Relaxed structures: Nb2FeZn

In Nb2FeZn, a fraction x of the Nb atoms was replaced by Zr. Every composition used one cell of 12 atoms with 6 of these sites, and the atoms and the lattice relaxed.

Nb2FeZn (Cmmm), relaxed in r2SCAN (VASP):
{"group": "Cmmm", "cell": {"a": 4.061, "b": 4.067, "c": 7.245}, "sites": [["Fe", "2b", 0, 0.5, 0], ["Nb", "4k", 0, 0, 0.227], ["Zn", "2c", 0, 0.5, 0.5]]}

Nb2FeZn (Cmmm), relaxed in PBEsol (GPAW):
{"group": "Cmmm", "cell": {"a": 4.031, "b": 4.034, "c": 7.218}, "sites": [["Fe", "2b", 0, 0.5, 0], ["Nb", "4k", 0, 0, 0.2272], ["Zn", "2c", 0, 0.5, 0.5]]}

Zr4Nb2Fe3Zn3 (C2/m), spin-polarized, relaxed in PBEsol (GPAW):
{"group": "C2/m", "cell": {"a": 13.427, "b": 4.475, "c": 6.406, "beta": 90.86}, "sites": [["Fe", "2b", 0, 0.5, 0], ["Fe", "4i", 0.1708, 0, 0.9973], ["Nb", "4i", 0.1676, 0.5, 0.7704], ["Zn", "2d", 0, 0.5, 0.5], ["Zn", "4i", 0.1687, 0, 0.4994], ["Zr", "4i", 0.0052, 0, 0.764], ["Zr", "4i", 0.1666, 0.5, 0.2386]]}

Zr5NbFe3Zn3 (Cmm2), spin-polarized, relaxed in PBEsol (GPAW):
{"group": "Cmm2", "cell": {"a": 4.508, "b": 13.531, "c": 6.431}, "sites": [["Fe", "2a", 0, 0, 0.9869], ["Fe", "4e", 0, 0.3383, 0.9941], ["Nb", "2b", 0, 0.5, 0.7702], ["Zn", "2a", 0, 0, 0.5079], ["Zn", "4e", 0, 0.336, 0.5064], ["Zr", "2b", 0, 0.5, 0.2385], ["Zr", "4e", 0, 0.1655, 0.7626], ["Zr", "4e", 0, 0.1678, 0.2352]]}

Zr2FeZn (Cmmm), spin-polarized, relaxed in r2SCAN (VASP):
{"group": "Cmmm", "cell": {"a": 4.645, "b": 4.648, "c": 6.511}, "sites": [["Fe", "2b", 0, 0.5, 0], ["Zn", "2c", 0, 0.5, 0.5], ["Zr", "4k", 0, 0, 0.2359]]}

Zr2FeZn (started in Cmmm), spin-polarized, relaxed in PBEsol (GPAW):
{"group": "P4/mmm", "cell": {"a": 3.205, "c": 6.487}, "sites": [["Fe", "1c", 0.5, 0.5, 0], ["Zn", "1d", 0.5, 0.5, 0.5], ["Zr", "2g", 0, 0, 0.2354]]}
